Relaxed structures: Nb3V2N5

Biaxial strain was applied to Nb3V2N5 in the (100) plane. Positive strain is tensile. Indices refer to the conventional cell of the ordered crystal (Amm2). On the hexagonal axes of the simpler crystal in which V and Nb aren't told apart, (100) is of the type {0001}. The atoms and the rest of the lattice relaxed, so that the only stress is the imposed one.

Nb3V2N5 (Amm2), -1% biaxial strain in the (100) plane, relaxed in PBEsol (VASP):
{"group": "Amm2", "cell": {"a": 2.781, "b": 14.129, "c": 4.89}, "sites": [["N", "2a", 0, 0, 0.523], ["N", "4d", 0, 0.0996, 0.0455], ["N", "4d", 0, 0.1957, 0.5266], ["Nb", "2b", 0.5, 0, 0.8655], ["Nb", "4e", 0.5, 0.1999, 0.8665], ["V", "4e", 0.5, 0.0981, 0.3671]]}

Nb3V2N5 (Amm2), +1% biaxial strain in the (100) plane, relaxed in PBEsol (VASP):
{"group": "Amm2", "cell": {"a": 2.763, "b": 14.415, "c": 4.989}, "sites": [["N", "2a", 0, 0, 0.5233], ["N", "4d", 0, 0.0996, 0.0449], ["N", "4d", 0, 0.1959, 0.527], ["Nb", "2b", 0.5, 0, 0.8655], ["Nb", "4e", 0.5, 0.1999, 0.8665], ["V", "4e", 0.5, 0.0981, 0.3672]]}

Nb3V2N5 (Amm2), +2% biaxial strain in the (100) plane, relaxed in PBEsol (VASP):
{"group": "Amm2", "cell": {"a": 2.755, "b": 14.557, "c": 5.038}, "sites": [["N", "2a", 0, 0, 0.5235], ["N", "4d", 0, 0.0996, 0.0445], ["N", "4d", 0, 0.196, 0.5273], ["Nb", "2b", 0.5, 0, 0.8655], ["Nb", "4e", 0.5, 0.1999, 0.8665], ["V", "4e", 0.5, 0.0981, 0.3672]]}

Nb3V2N5 (Amm2), +2% biaxial strain in the (100) plane, other dimensions held, relaxed in PBEsol (VASP):
{"group": "Amm2", "cell": {"a": 2.772, "b": 14.557, "c": 5.038}, "sites": [["N", "2a", 0, 0, 0.5239], ["N", "4d", 0, 0.0996, 0.0441], ["N", "4d", 0, 0.1962, 0.5276], ["Nb", "2b", 0.5, 0, 0.8654], ["Nb", "4e", 0.5, 0.1999, 0.8665], ["V", "4e", 0.5, 0.0981, 0.3672]]}
